Crystal record: Ti3TaN2 (Imm2)

This crystal was modelled from Ti3MoN2 (Imm2; itself made from Ti2N by substitution) by replacing Mo by Ta.

We optimised the atoms and lattice with plane-wave r2SCAN in our DFT code, keeping the symmetry. For comparison we relaxed it with PBEsol (our DFT code).

Computing times, on virtual CPUs of a shared AMD EPYC server
Method | k-points | One run
r2SCAN (our DFT code) | 11×11×11 | 1.7 min on 1 CPU
PBEsol (our DFT code) | 11×11×11 | 63 s on 1 CPU
mBEEF (VASP) | 11×11×11 | not given
revTPSS (VASP) | 11×11×11 | not given
HSE06 (our DFT code) | 9×9×9 | 84 s on 6 CPUs
One run is the wall time to compute the 6-atom cell from scratch, at fixed geometry with those k-points, plus any analysis of its bands, orbitals and charges, which differs between methods.

The plasma energy is the unscreened one, from the bands' slopes on the Fermi surface, which was sampled on a fine grid of its own, and not on the k-mesh. It is not the plasmon's energy, which is shifted by transitions between bands. Among metals that have been measured, Drude fits to optical data mostly come within 10% of such values for simple and noble metals. They are up to about 40% lower for transition metals and their compounds, and lower still for strongly correlated ones. The mean over directions is a root mean square. Spin-orbit coupling can matter with Ta: in tests on metals with 5d elements, it lowered the plasma energy by 5% typically and 17% at most. The product ρλ of resistivity and mean free path follows from the Fermi surface alone, which was sampled on a fine grid of its own, and not on the k-mesh. It assumes one mean free path λ for all electrons, and gives neither ρ nor λ by itself. The smaller it is, the less resistivity a thin film's or wire's surfaces add. As a guide to real films it is rough: among metals that have been measured, fits to resistivity against thickness match it for some, and are larger for most, at times tenfold. The mean over directions is a harmonic one. Spin-orbit coupling can matter with Ta: in tests on W and Pt, it raised ρλ by 10 to 25%.

data_Ti3TaN2
_symmetry_space_group_name_H-M 'Imm2'
_symmetry_Int_Tables_number 44
_cell_length_a 4.112
_cell_length_b 4.256
_cell_length_c 8.76
_cell_angle_alpha 90
_cell_angle_beta 90
_cell_angle_gamma 90
loop_
_atom_site_label
_atom_site_fract_x
_atom_site_fract_y
_atom_site_fract_z
N1 0.5 0 0.2519
N2 0 0 0.0008
Ti1 0.5 0 0.4876
Ti2 0 0 0.2312
Ti3 0.5 0 0.0162
Ta1 0 0 0.7624

Property | Method and value
Formation energy (eV/atom) | r2SCAN gives −1.308, PBEsol gives −1.322
Volume per atom (Å³) | r2SCAN gives 12.78, PBEsol gives 12.55
Drude plasma energy (mean over directions), in eV | r2SCAN gives 3.29, PBEsol gives 3.23
Resistivity times mean free path, ρλ (mean over directions), in 10⁻¹⁶ Ω m² | r2SCAN gives 15.4, PBEsol gives 15.8

It has no band gap in r2SCAN, and the states at the Fermi level are mainly Ti d. It has none in HSE06 either.

At 0 K, PBEsol finds an imaginary vibration in a supercell of 384 atoms, which may only come from too few k-points.